Relaxed structures: TiTa3C4

In TiTa3C4, one Ta atom in 12 (site 2 of 2) was replaced by Sc, Nb or Hf. All runs used one cell of 32 atoms, in which the atoms and the lattice relaxed.

Sc substituting for Ta (site 2 of 2) in TiTa3C4 (Pmmm), 1 in 12, relaxed in PBE:
{"group": "Fmmm", "cell": {"a": 8.894, "b": 12.586, "c": 12.591}, "sites": [["C", "8d", 0.25, 0, 0.25], ["C", "8e", 0.25, 0.25, 0], ["C", "8f", 0.25, 0.25, 0.25], ["C", "8g", 0.2474, 0, 0.5], ["C", "16m", 0, 0.1261, 0.3753], ["C", "16m", 0, 0.1281, 0.1272], ["Sc", "4a", 0, 0, 0], ["Ta", "4b", 0, 0, 0.5], ["Ta", "8i", 0, 0, 0.2499], ["Ta", "32p", 0.2491, 0.127, 0.1248], ["Ti", "8c", 0, 0.25, 0.25], ["Ti", "8h", 0, 0.2497, 0.5]]}

Nb substituting for Ta (site 2 of 2) in TiTa3C4 (Pmmm), 1 in 12, relaxed in PBE:
{"group": "Fmmm", "cell": {"a": 8.887, "b": 12.57, "c": 12.573}, "sites": [["C", "8d", 0.25, 0, 0.25], ["C", "8e", 0.25, 0.25, 0], ["C", "8f", 0.25, 0.25, 0.25], ["C", "8g", 0.2486, 0, 0.5], ["C", "16m", 0, 0.1265, 0.375], ["C", "16m", 0, 0.1275, 0.1258], ["Nb", "4a", 0, 0, 0], ["Ta", "4b", 0, 0, 0.5], ["Ta", "8i", 0, 0, 0.2495], ["Ta", "32p", 0.2494, 0.1268, 0.1248], ["Ti", "8c", 0, 0.25, 0.25], ["Ti", "8h", 0, 0.2496, 0]]}

Hf substituting for Ta (site 2 of 2) in TiTa3C4 (Pmmm), 1 in 12, relaxed in PBE:
{"group": "Fmmm", "cell": {"a": 8.908, "b": 12.592, "c": 12.603}, "sites": [["C", "8d", 0.25, 0, 0.25], ["C", "8e", 0.25, 0.25, 0], ["C", "8f", 0.25, 0.25, 0.25], ["C", "8g", 0.2474, 0, 0], ["C", "16m", 0, 0.1264, 0.1248], ["C", "16m", 0, 0.128, 0.3731], ["Hf", "4b", 0, 0, 0.5], ["Ta", "4a", 0, 0, 0], ["Ta", "8i", 0, 0, 0.2492], ["Ta", "32p", 0.2498, 0.1273, 0.1252], ["Ti", "8c", 0, 0.25, 0.25], ["Ti", "8h", 0, 0.2491, 0]]}
